Relaxed structures: Cu2O

Shear strain was applied to Cu2O between [110] and [001]. The strain is the decrease of the right angle between them, in hundredths of a radian. Only the atoms relaxed in the strained cells.

Cu2O (Pn-3m), relaxed in HSE06 (our DFT code):
{"group": "Pn-3m", "origin": 2, "cell": {"a": 4.282}, "sites": [["Cu", "4c", 0, 0, 0.5], ["O", "2a", 0.25, 0.25, 0.25]]}

Cu2O (Pn-3m), relaxed in BEEF-vdW (VASP):
{"group": "Pn-3m", "origin": 2, "cell": {"a": 4.355}, "sites": [["Cu", "4c", 0, 0, 0.5], ["O", "2a", 0.25, 0.25, 0.25]]}

Cu2O (Pn-3m), +2.25% shear strain between [110] and [001], relaxed in HSE06 (our DFT code):
{"group": "C2/m", "cell": {"a": 6.055, "b": 6.055, "c": 4.282, "beta": 91.29}, "sites": [["Cu", "2a", 0, 0, 0], ["Cu", "2b", 0, 0.5, 0], ["Cu", "4f", 0.25, 0.25, 0.5], ["O", "4i", 0.2465, 0.5, 0.7499]]}

Cu2O (Pn-3m), +2.25% shear strain between [110] and [001], relaxed in PBEsol (our DFT code):
{"group": "C2/m", "cell": {"a": 5.972, "b": 5.972, "c": 4.223, "beta": 91.29}, "sites": [["Cu", "2a", 0, 0, 0], ["Cu", "2b", 0, 0.5, 0], ["Cu", "4f", 0.25, 0.25, 0.5], ["O", "4i", 0.2462, 0.5, 0.7499]]}

Cu2O (Pn-3m), +2.25% shear strain between [110] and [001], relaxed in r2SCAN (our DFT code):
{"group": "C2/m", "cell": {"a": 6.005, "b": 6.005, "c": 4.246, "beta": 91.29}, "sites": [["Cu", "2a", 0, 0, 0], ["Cu", "2b", 0, 0.5, 0], ["Cu", "4f", 0.25, 0.25, 0.5], ["O", "4i", 0.2463, 0.5, 0.7499]]}

Cu2O (Pn-3m), +2.25% shear strain between [110] and [001], relaxed in BEEF-vdW (VASP):
{"group": "C2/m", "cell": {"a": 6.159, "b": 6.158, "c": 4.355, "beta": 91.29}, "sites": [["Cu", "2a", 0, 0, 0], ["Cu", "2b", 0, 0.5, 0], ["Cu", "4f", 0.25, 0.25, 0.5], ["O", "4i", 0.2465, 0.5, 0.7499]]}

Cu2O (Pn-3m), +4.5% shear strain between [110] and [001], relaxed in HSE06 (our DFT code):
{"group": "C2/m", "cell": {"a": 6.056, "b": 6.055, "c": 4.282, "beta": 92.58}, "sites": [["Cu", "2a", 0, 0, 0], ["Cu", "2b", 0, 0.5, 0], ["Cu", "4f", 0.25, 0.25, 0.5], ["O", "4i", 0.243, 0.5, 0.7497]]}

Cu2O (Pn-3m), +4.5% shear strain between [110] and [001], relaxed in PBEsol (our DFT code):
{"group": "C2/m", "cell": {"a": 5.973, "b": 5.972, "c": 4.224, "beta": 92.58}, "sites": [["Cu", "2a", 0, 0, 0], ["Cu", "2b", 0, 0.5, 0], ["Cu", "4f", 0.25, 0.25, 0.5], ["O", "4i", 0.2425, 0.5, 0.7496]]}

Cu2O (Pn-3m), +4.5% shear strain between [110] and [001], relaxed in r2SCAN (our DFT code):
{"group": "C2/m", "cell": {"a": 6.006, "b": 6.005, "c": 4.247, "beta": 92.58}, "sites": [["Cu", "2a", 0, 0, 0], ["Cu", "2b", 0, 0.5, 0], ["Cu", "4f", 0.25, 0.25, 0.5], ["O", "4i", 0.2427, 0.5, 0.7497]]}

Cu2O (Pn-3m), +4.5% shear strain between [110] and [001], relaxed in BEEF-vdW (VASP):
{"group": "C2/m", "cell": {"a": 6.16, "b": 6.158, "c": 4.356, "beta": 92.58}, "sites": [["Cu", "2a", 0, 0, 0], ["Cu", "2b", 0, 0.5, 0], ["Cu", "4f", 0.25, 0.25, 0.5], ["O", "4i", 0.2429, 0.5, 0.7497]]}

Cu2O (Pn-3m), +6.75% shear strain between [110] and [001], relaxed in HSE06 (our DFT code):
{"group": "C2/m", "cell": {"a": 6.058, "b": 6.055, "c": 4.284, "beta": 93.87}, "sites": [["Cu", "2a", 0, 0, 0], ["Cu", "2b", 0, 0.5, 0], ["Cu", "4f", 0.25, 0.25, 0.5], ["O", "4i", 0.2396, 0.5, 0.7493]]}

Cu2O (Pn-3m), +6.75% shear strain between [110] and [001], relaxed in PBEsol (our DFT code):
{"group": "C2/m", "cell": {"a": 5.975, "b": 5.972, "c": 4.225, "beta": 93.87}, "sites": [["Cu", "2a", 0, 0, 0], ["Cu", "2b", 0, 0.5, 0], ["Cu", "4f", 0.25, 0.25, 0.5], ["O", "4i", 0.2388, 0.5, 0.7492]]}

Cu2O (Pn-3m), +6.75% shear strain between [110] and [001], relaxed in r2SCAN (our DFT code):
{"group": "C2/m", "cell": {"a": 6.008, "b": 6.005, "c": 4.248, "beta": 93.87}, "sites": [["Cu", "2a", 0, 0, 0], ["Cu", "2b", 0, 0.5, 0], ["Cu", "4f", 0.25, 0.25, 0.5], ["O", "4i", 0.239, 0.5, 0.7492]]}

Cu2O (Pn-3m), +6.75% shear strain between [110] and [001], relaxed in BEEF-vdW (VASP):
{"group": "C2/m", "cell": {"a": 6.162, "b": 6.158, "c": 4.357, "beta": 93.87}, "sites": [["Cu", "2a", 0, 0, 0], ["Cu", "2b", 0, 0.5, 0], ["Cu", "4f", 0.25, 0.25, 0.5], ["O", "4i", 0.2394, 0.5, 0.7493]]}
